Crystal record: K2Na3I5 (I4/mmm)

K2Na3I5 was built from K2Na3Cl5 (I4/mmm; itself made from NaCl by substitution) by replacing Cl by I.

How was it computed?
The geometry is from PBEsol (420 eV cutoff) under symmetry constraints. Single-point runs followed with the hybrid HSE06. Values from the machine-learned potential PET-MAD-S 1.6 follow a separate relaxation.

Computing times, on virtual CPUs of a shared Intel Xeon (Granite Rapids) server
Method | k-points | One run
PBEsol | 6×6×6 | 2.7 min on 1 CPU
r2SCAN | 6×6×6 | 3.6 min on 1 CPU
HSE06 | 3×3×3 | 5.1 min on 2 CPUs
PET-MAD-S 1.6 | n/a | under 1 s on 1 CPU
One run is the wall time to compute the 10-atom cell from scratch, at fixed geometry with those k-points, plus any analysis of its bands, orbitals and charges, which differs between methods.

Spin-orbit coupling is left out of the properties listed below, though the crystal holds I. The formation energy's elemental references include the I2 molecule.

Where are the atoms?
data_K2Na3I5
_symmetry_space_group_name_H-M 'I4/mmm'
_symmetry_Int_Tables_number 139
_cell_length_a 4.745
_cell_length_b 4.745
_cell_length_c 33.017
_cell_angle_alpha 90
_cell_angle_beta 90
_cell_angle_gamma 90
loop_
_atom_site_label
_atom_site_fract_x
_atom_site_fract_y
_atom_site_fract_z
Na1 0 0 0
Na2 0 0 0.4045
I1 0 0 0.0947
I2 0 0 0.3058
I3 0 0 0.5
K1 0 0 0.1984

K has 6 I at 3.36 to 3.55 Å; Na has 6 I at 3.13 to 3.36 Å.

What does the calculation predict?
Property | Method and value
Band gap (eV) | PBEsol gives 3.53, HSE06 gives 4.68
Formation energy (eV/atom) | PBEsol gives −1.485, PET-MAD-S 1.6 gives −1.680
Volume per atom (Å³) | PBEsol gives 37.17, PET-MAD-S 1.6 gives 37.76
Bulk modulus (GPa) | PBEsol gives 14, PET-MAD-S 1.6 gives 15
Harmonic-mean electron mass (m_e) | PBEsol gives 0.291
Harmonic-mean hole mass (m_e) | PBEsol gives 1.13

In PBEsol the gap is direct; the valence edge is mainly I p; the conduction edge is mainly Na s and I s.

What is known of its stability?
At 0 K, PBEsol finds a vibration that is very soft or unstable.